Relaxed structures: Ge2HfTiO6

Films of Ge2HfTiO6 with (11-20) faces were cut to different thicknesses. Each has the bulk's composition, and bare surfaces. The in-plane lattice was held at the bulk's, and all atoms relaxed.

The (11-20) surface of Ge2HfTiO6 (R3m), 5.6 Å film, relaxed in HSE06:
20
Lattice="8.0596 -0.0274 0 -0.2096 5.7757 0 0 0 18.4604" pbc="T T F"
Ge 6.408 3.404 5.785
O 3.474 3.838 6.208
Ge 1.937 4.797 6.246
O 0.07 3.675 6.323
O 5.933 3.337 7.533
Hf 3.929 3.459 8.114
O 1.819 4.156 8.095
Ti 0.062 3.517 8.272
O 3.614 1.699 8.874
O 0.279 1.892 8.892
O 7.539 4.573 9.586
O 4.204 4.766 9.568
Ti 4.197 0.616 10.188
Hf 0.004 0.584 10.346
O 5.953 1.255 10.365
O 2.008 0.463 10.928
O 4.204 0.773 12.137
Ge 6.072 1.896 12.215
O 7.609 0.936 12.253
Ge 2.483 0.53 12.676

The (11-20) surface of Ge2HfTiO6 (R3m), 5.6 Å film, relaxed in PBEsol:
20
Lattice="8.0367 0 0 -0.1894 5.7462 0 0 0 18.4604" pbc="T T F"
Ge 6.345 3.636 5.852
O 3.543 3.933 6.294
O 0.068 3.801 6.369
Ge 1.971 4.884 6.418
O 5.944 3.325 7.612
Hf 3.929 3.381 8.172
O 1.835 4.042 8.188
Ti 0.046 3.419 8.288
O 3.618 1.55 8.765
O 0.265 1.727 8.759
O 7.541 4.423 9.695
O 4.188 4.6 9.701
Ti 4.159 0.546 10.172
Hf 0.005 0.508 10.288
O 5.948 1.168 10.272
O 2.02 0.452 10.848
Ge 6.084 2.011 12.043
O 4.181 0.928 12.092
O 7.656 1.06 12.167
Ge 2.421 0.762 12.608

The (11-20) surface of Ge2HfTiO6 (R3m), 5.6 Å film, relaxed in r2SCAN:
20
Lattice="8.0674 -0.0075 0 -0.1956 5.7718 0 0 0 18.4604" pbc="T T F"
Ge 6.45 3.546 5.816
O 3.449 3.915 6.27
O 0.102 3.758 6.382
Ge 1.935 4.912 6.413
O 5.951 3.32 7.545
Hf 3.947 3.406 8.127
O 1.829 4.124 8.215
Ti 0.077 3.459 8.324
O 3.596 1.601 8.778
O 0.301 1.782 8.839
O 4.236 4.664 9.622
O 7.532 4.483 9.682
Ti 4.208 0.569 10.137
O 5.96 1.234 10.246
Hf 0.011 0.524 10.333
O 2.015 0.438 10.915
Ge 6.066 2.022 12.048
O 4.234 0.868 12.078
O 7.58 1.026 12.19
Ge 2.514 0.664 12.644

The (11-20) surface of Ge2HfTiO6 (R3m), 8.4 Å film, relaxed in HSE06:
30
Lattice="8.0596 -0.0274 0 -0.2096 5.7757 0 0 0 21.2681" pbc="T T F"
Ge 1.798 3.713 5.044
Ge 6.465 3.568 5.597
O 3.22 3.689 6.017
O 0.198 3.528 6.156
O 5.884 3.312 7.229
Hf 3.882 3.417 8.012
O 1.872 3.096 8.16
Ti 0.155 3.341 8.196
O -0.15 4.833 9.072
O 3.941 4.945 9.165
O 4.001 1.969 9.344
O 7.689 1.975 9.314
Hf 0.107 0.299 10.634
Ti 4.184 0.261 10.634
O 6.001 0.63 10.634
O 2.087 0.707 10.634
Ge 2.547 2.534 10.634
Ge 6.278 2.513 10.634
O 4.001 1.969 11.924
O 7.689 1.975 11.954
O 3.941 4.945 12.103
O -0.15 4.833 12.196
O 1.872 3.096 13.108
Ti 0.155 3.341 13.072
Hf 3.882 3.417 13.257
O 5.884 3.312 14.039
O 0.198 3.528 15.112
O 3.22 3.689 15.251
Ge 6.465 3.568 15.671
Ge 1.798 3.713 16.224

The (11-20) surface of Ge2HfTiO6 (R3m), 8.4 Å film, relaxed in PBEsol:
30
Lattice="8.0367 0 0 -0.1894 5.7462 0 0 0 21.2681" pbc="T T F"
Ge 1.826 3.675 5.03
Ge 6.453 3.57 5.601
O 3.257 3.646 6.015
O 0.228 3.494 6.145
O 5.909 3.323 7.263
Hf 3.888 3.412 8.012
O 1.886 3.08 8.182
Ti 0.145 3.32 8.189
O -0.149 4.814 9.077
O 3.919 4.945 9.155
O 7.66 1.987 9.309
O 4.039 1.982 9.35
Hf 0.094 0.31 10.634
Ti 4.156 0.293 10.634
O 5.983 0.625 10.634
O 2.072 0.746 10.634
Ge 6.201 2.542 10.634
Ge 2.513 2.592 10.634
O 4.039 1.982 11.918
O 7.66 1.987 11.959
O 3.919 4.945 12.113
O -0.149 4.814 12.191
O 1.886 3.08 13.086
Ti 0.145 3.32 13.079
Hf 3.888 3.412 13.256
O 5.909 3.323 14.005
O 0.228 3.494 15.123
O 3.257 3.646 15.253
Ge 6.453 3.57 15.667
Ge 1.826 3.675 16.238

The (11-20) surface of Ge2HfTiO6 (R3m), 8.4 Å film, relaxed in r2SCAN:
30
Lattice="8.0674 -0.0075 0 -0.1956 5.7718 0 0 0 21.2681" pbc="T T F"
Ge 1.811 3.709 5.029
Ge 6.482 3.583 5.595
O 3.228 3.687 6.016
O 0.214 3.526 6.144
O 5.91 3.324 7.236
Hf 3.895 3.418 8.006
O 1.884 3.089 8.162
Ti 0.155 3.339 8.187
O -0.141 4.842 9.068
O 3.954 4.951 9.152
O 4.014 1.975 9.343
O 7.693 1.994 9.316
Hf 0.111 0.301 10.634
Ti 4.192 0.273 10.634
O 6.012 0.644 10.634
O 2.085 0.725 10.634
Ge 6.284 2.535 10.634
Ge 2.55 2.551 10.634
O 4.014 1.975 11.925
O 7.693 1.994 11.952
O 3.954 4.951 12.116
O -0.141 4.842 12.2
O 1.884 3.089 13.106
Ti 0.155 3.339 13.081
Hf 3.895 3.418 13.262
O 5.91 3.324 14.032
O 0.214 3.526 15.124
O 3.228 3.687 15.252
Ge 6.482 3.583 15.673
Ge 1.811 3.709 16.239

The (11-20) surface of Ge2HfTiO6 (R3m), 11.2 Å film, relaxed in HSE06:
40
Lattice="8.0596 -0.0274 0 -0.2096 5.7757 0 0 0 24.0757" pbc="T T F"
Ge 1.801 2.826 5.103
Ge 6.468 2.833 5.644
O 3.217 3.061 6.056
O 0.203 3.055 6.202
O 5.876 3.189 7.247
Hf 3.88 3.335 8.046
Ti 0.128 3.405 8.21
O 1.862 3.441 8.25
O 7.725 4.924 8.925
O 4.106 4.946 9.122
O 3.932 1.946 9.393
O 7.74 2.089 9.402
Hf 0.089 0.327 10.523
Ti 4.199 0.273 10.534
O 2.077 0.642 10.587
O 6 0.71 10.746
Ge 2.482 2.53 10.785
Ge 6.4 2.623 10.883
O 3.832 1.952 12.003
O 7.843 2.03 12.037
O 3.708 4.931 12.039
O 7.757 4.826 12.072
Ge 2.265 5.524 13.193
O 1.865 3.612 13.329
Ge 6.407 5.404 13.29
Ti 0.064 3.175 13.542
O 6.002 3.516 13.488
Hf 4.014 3.202 13.553
O 7.857 4.82 14.683
O 3.606 4.991 14.674
O 0.181 2.072 14.954
O 3.8 2.05 15.151
O 5.997 0.54 15.825
Ti 4.262 0.503 15.866
Hf 8.015 0.434 16.03
O 1.951 0.315 16.829
O 4.338 0.153 17.874
O 7.352 0.159 18.02
Ge 2.334 5.734 18.431
Ge 5.726 5.701 18.973

The (11-20) surface of Ge2HfTiO6 (R3m), 11.2 Å film, relaxed in PBEsol:
40
Lattice="8.0367 0 0 -0.1894 5.7462 0 0 0 24.0757" pbc="T T F"
Ge 1.829 2.823 5.1
Ge 6.45 2.853 5.651
O 3.254 3.078 6.061
O 0.226 3.047 6.196
O 5.895 3.185 7.288
Hf 3.882 3.332 8.056
Ti 0.111 3.381 8.207
O 1.866 3.394 8.274
O 7.701 4.945 8.912
O 4.109 4.954 9.093
O 3.957 1.968 9.424
O 7.703 2.112 9.423
Hf 0.088 0.323 10.523
Ti 4.184 0.287 10.542
O 2.073 0.634 10.588
O 5.989 0.703 10.777
Ge 2.459 2.556 10.802
Ge 6.359 2.65 10.917
O 3.828 1.923 12.025
O 3.725 4.885 12.026
O 7.838 2.011 12.05
O 7.751 4.796 12.051
Ge 2.246 5.523 13.159
O 1.875 3.576 13.298
Ge 6.383 5.429 13.274
Ti 0.071 3.16 13.534
O 5.997 3.507 13.488
Hf 4.012 3.196 13.553
O -0.156 4.841 14.652
O 3.59 4.985 14.652
O 0.185 2.081 14.983
O 3.778 2.072 15.164
O 5.979 0.521 15.802
Ti 4.225 0.508 15.869
Hf 7.995 0.459 16.02
O 1.971 0.311 16.787
O 4.339 0.174 17.879
O 7.367 0.205 18.015
Ge 2.337 5.726 18.425
Ge 5.752 5.696 18.975

The (11-20) surface of Ge2HfTiO6 (R3m), 11.2 Å film, relaxed in r2SCAN:
40
Lattice="8.0674 -0.0075 0 -0.1956 5.7718 0 0 0 24.0757" pbc="T T F"
Ge 1.812 2.833 5.087
Ge 6.488 2.832 5.644
O 3.224 3.068 6.052
O 0.219 3.052 6.193
O 5.9 3.192 7.253
Hf 3.891 3.343 8.037
Ti 0.125 3.408 8.202
O 1.872 3.457 8.253
O 7.723 4.954 8.922
O 4.134 4.955 9.102
O 3.939 1.961 9.391
O 7.749 2.11 9.407
Hf 0.095 0.321 10.527
Ti 4.207 0.279 10.535
O 2.079 0.644 10.573
O 6.012 0.728 10.744
Ge 2.486 2.536 10.777
Ge 6.412 2.639 10.871
O 3.837 1.953 12.002
O 7.856 2.04 12.034
O 3.725 4.93 12.042
O 7.772 4.835 12.074
Ge 2.281 5.529 13.204
O 1.88 3.617 13.332
Ge 6.422 5.418 13.298
Ti 0.076 3.169 13.541
Hf 4.031 3.203 13.548
O 6.015 3.527 13.503
O 7.875 4.843 14.685
O 3.618 4.999 14.669
O 0.198 2.073 14.973
O 3.787 2.072 15.154
O 6.004 0.567 15.823
Ti 4.256 0.518 15.874
Hf 8.022 0.454 16.038
O 1.965 0.31 16.822
O 4.35 0.162 17.883
O 7.356 0.178 18.024
Ge 2.356 5.722 18.432
Ge 5.748 5.715 18.989
